Monoclinic Cd3Sn3Se4Te2 from first principles

Cd3Sn3Se4Te2 was modelled from Pb3Sn3Se4Te2 (C2/m; itself made from PbSe by substitution) by replacing Pb by Cd.

Method
Structure relaxed by r2SCAN in the program VASP. Relaxed separately: PBEsol (VASP) and the machine-learned potential PET-OMAD-S.

Computing times, on virtual CPUs of a shared Intel Xeon server
Method | k-points | One run
r2SCAN (VASP) | 6×6×4 | not given
r2SCAN (GPAW) | 6×6×4 | 8.4 min on 8 CPUs
PBEsol (VASP) | 6×6×4 | not given
HSE06 (VASP) | 3×3×2 | not given
PET-OMAD-S | n/a | under 1 s on 1 CPU
One run is the wall time to compute the 12-atom cell from scratch, at fixed geometry with those k-points, plus any analysis of its bands, orbitals and charges, which differs between methods.

A machine-learned potential finds that this structure, once disturbed, distorts and gains at least 28 meV per atom. The density of states is a broadened average over interpolated bands, and can be 20% or more from the value at the Fermi level itself.

Structure
The crystal is monoclinic (C2/m). Its primitive cell in POSCAR format:
Cd3Sn3Se4Te2
1.0
-3.015 -2.0513 6.2907
3.015 -2.0513 6.2907
0 8.4394 0.1076
Se Sn Te Cd
4 3 2 3
Direct
0.1693 0.1693 0.3386
0.8307 0.8307 0.6614
0.5 0.5 0
0.5 0.5 0.5
0.6601 0.6601 0.8213
0.3399 0.3399 0.1787
0 0 0.5
0.1699 0.1699 0.8384
0.8301 0.8301 0.1616
0.6632 0.6632 0.3402
0.3368 0.3368 0.6598
0 0 0

Properties
Property | Method and value
Formation energy (eV/atom) | r2SCAN gives −0.423, PBEsol gives −0.363, PET-OMAD-S gives −0.366
Volume per atom (Å³) | r2SCAN gives 26.79, PBEsol gives 25.90, PET-OMAD-S gives 25.77
Bulk modulus (GPa) | PET-OMAD-S gives 56
Density of states within 0.4 eV of E_F (states/eV per atom) | r2SCAN gives 0.16, PBEsol gives 0.19

It has no band gap in r2SCAN.

Stability
At 0 K, PET-OMAD-S finds it unstable, with imaginary vibration at the zone centre (down to 27i cm⁻¹).